Ag2Cu3Al2 (C2/m)

The starting structure is a calculated one from the Alexandria database (agm005556775).

Method
Structure relaxed by r2SCAN in the program VASP. Relaxed separately: the machine-learned potential MACE-MPA-0.

Computing times, on virtual CPUs of a shared Intel Xeon server
Method | k-points | One run
r2SCAN (VASP) | 13×13×6 | 4.2 min on 16 CPUs
MACE-MPA-0 | n/a | under 1 s on 1 CPU
One run is the wall time to compute the 7-atom cell from scratch, at fixed geometry with those k-points, plus any analysis of its bands, orbitals and charges, which differs between methods.

The density of states is a broadened average over interpolated bands, and can be 20% or more from the value at the Fermi level itself.

Structure
The crystal is monoclinic (C2/m). Its primitive cell in extended XYZ format, in Å:
7
Lattice="4.6404 -1.5055 0.0302 4.6404 1.5055 0.0302 -0.5903 0 6.9837" pbc="T T T"
Al 3.612 0 1.8
Al 5.078 0 5.244
Cu 0 0 0
Cu 2.251 0 6.182
Cu 6.44 0 0.862
Ag 0.98 0 2.889
Ag 7.71 0 4.156

Properties
Property | Method and value
Formation energy (eV/atom) | r2SCAN gives −0.106, MACE-MPA-0 gives −0.109
Volume per atom (Å³) | r2SCAN gives 13.95, MACE-MPA-0 gives 14.35
Bulk modulus (GPa) | MACE-MPA-0 gives 108
Density of states at E_F (states/eV per atom) | r2SCAN gives 0.26

It has no band gap in r2SCAN. The force field EAM has no result, as it relaxes the parent to another structure.

Stability
At 0 K, MACE-MPA-0 finds no imaginary vibration in a supercell of 56 atoms.